La4RuCu3 (Pmm2)

The starting structure is a calculated one from the Alexandria database (agm006104170).

Method
The geometry is from r2SCAN (500 eV cutoff) under symmetry constraints. Values from the hybrid HSE06, PBEsol and the machine-learned potential PET-OMAD-S follow a separate relaxation.

Computing times, on virtual CPUs of a shared AMD EPYC server
Method | k-points | One run
r2SCAN | 10×9×4 | 3.2 min on 1 CPU
PBEsol | 10×9×4 | 2.4 min on 1 CPU
r2SCAN+SOC | 10×9×4 | 1.8 min on 6 CPUs
HSE06 | 8×7×3 | 80 s on 6 CPUs
PET-OMAD-S | n/a | under 1 s on 1 CPU
One run is the wall time to compute the 8-atom cell from scratch, at fixed geometry with those k-points, plus any analysis of its bands, orbitals and charges, which differs between methods.

HSE06 tends to make a metal's bands too wide and its moments too large, so a GGA is often nearer to measurement. The density of states is a broadened average over interpolated bands, and can be 20% or more from the value at the Fermi level itself.

Structure
The crystal is orthorhombic (Pmm2). Its primitive cell in extended XYZ format, in Å:
8
Lattice="4.0483 0 0 0 4.6552 0 0 0 10.4807" pbc="T T T"
Cu 0 2.328 6.212
Cu 2.024 0 2.269
Cu 2.024 2.328 0.966
Ru 0 0 7.908
La 0 0 10.433
La 0 2.328 3.065
La 2.024 0 5.644
La 2.024 2.328 8.397

Properties
Property | Method and value
Formation energy (eV/atom) | r2SCAN gives −0.191, HSE06 gives −0.218, PBEsol gives −0.143, PET-OMAD-S gives −0.241
Volume per atom (Å³) | r2SCAN gives 24.69, HSE06 gives 25.21, PBEsol gives 23.44, PET-OMAD-S gives 23.26
Bulk modulus (GPa) | r2SCAN gives 54, PBEsol gives 58, PET-OMAD-S gives 59
Density of states within 0.4 eV of E_F (states/eV per atom) | r2SCAN gives 0.80, HSE06 gives 0.64, PBEsol gives 0.88
Shear modulus (GPa) | r2SCAN gives 14, PBEsol gives 15, PET-OMAD-S gives 25
Debye temperature from elasticity (K) | r2SCAN gives 163, PBEsol gives 165, PET-OMAD-S gives 211

It has no band gap in r2SCAN. It has none in HSE06 either.

Stability
At 0 K, PBEsol finds no imaginary vibration at the zone centre.